CsAg2CeCl6 (R3)

CsAg2CeCl6 was modelled from CsNa2LaI6 (R3) by replacing I by Cl, then replacing La by Ce, then replacing Na by Ag.

We optimised the atoms and lattice with plane-wave PBEsol in our DFT code, keeping the symmetry. We then ran the hybrid HSE06 (VASP) on the result. For comparison we relaxed it with the machine-learned potential MACE-MPA-0.

Computing times, on virtual CPUs of a shared AMD EPYC server
Method | k-points | One run
PBEsol (our DFT code) | 5×5×5 | 1.9 min on 2 CPUs
MGGAC (VASP) | 5×5×5 | not given
HSE06 (VASP) | 3×3×3 | not given
PBE0 (our DFT code) | 3×3×3 | 3.2 min on 12 CPUs
MACE-MPA-0 | n/a | under 1 s on 1 CPU
One run is the wall time to compute the 10-atom cell from scratch, at fixed geometry with those k-points, plus any analysis of its bands, orbitals and charges, which differs between methods. Semilocal runs correct the energies, forces and stresses of PBE0 (our DFT code) for a coarse k-mesh, and a single run's time leaves them out.

A machine-learned potential finds that this structure, once disturbed, distorts and gains at least 11 meV per atom. Bulk CsAg2CeCl6 was computed with parallel spins. At its relaxed geometry under PBEsol, the lower of two antiparallel starts ends within 15 meV per magnetic atom, so the true order is left open.

data_CsAg2CeCl6
_symmetry_space_group_name_H-M 'R3'
_symmetry_Int_Tables_number 146
_cell_length_a 7.068
_cell_length_b 7.068
_cell_length_c 19.38
_cell_angle_alpha 90
_cell_angle_beta 90
_cell_angle_gamma 120
loop_
_atom_site_label
_atom_site_fract_x
_atom_site_fract_y
_atom_site_fract_z
Ag1 0 0 0.1986
Ag2 0 0 0.7189
Cl1 0.3426 0.0206 0.1273
Cl2 0.2052 0.339 0.288
Cs1 0 0 0.9893
Ce1 0 0 0.5259

Method | Band gap (eV) | Formation energy (eV/atom) | Spin moment per atom (μB) | Volume per atom (Å³)
PBEsol | 0.30 | −1.468 | 0.10 | 27.95
HSE06 | 3.82 | n/a | 0.10 | n/a
MACE-MPA-0 | n/a | −1.579 | n/a | 30.60

In PBEsol the valence edge is mainly Ce f; the conduction edge is mainly Ce f. In GPAW, PBEsol gives a band gap of 0.00 eV. Local-orbital PBEsol in the program CP2K has no result, as it didn't converge within the allowed steps. r2SCAN in our DFT code has no result, as its electronic state failed the program's own checks.

At 0 K, PBEsol finds no imaginary vibration at the zone centre, though MACE-MPA-0 finds a vibration that is very soft or unstable.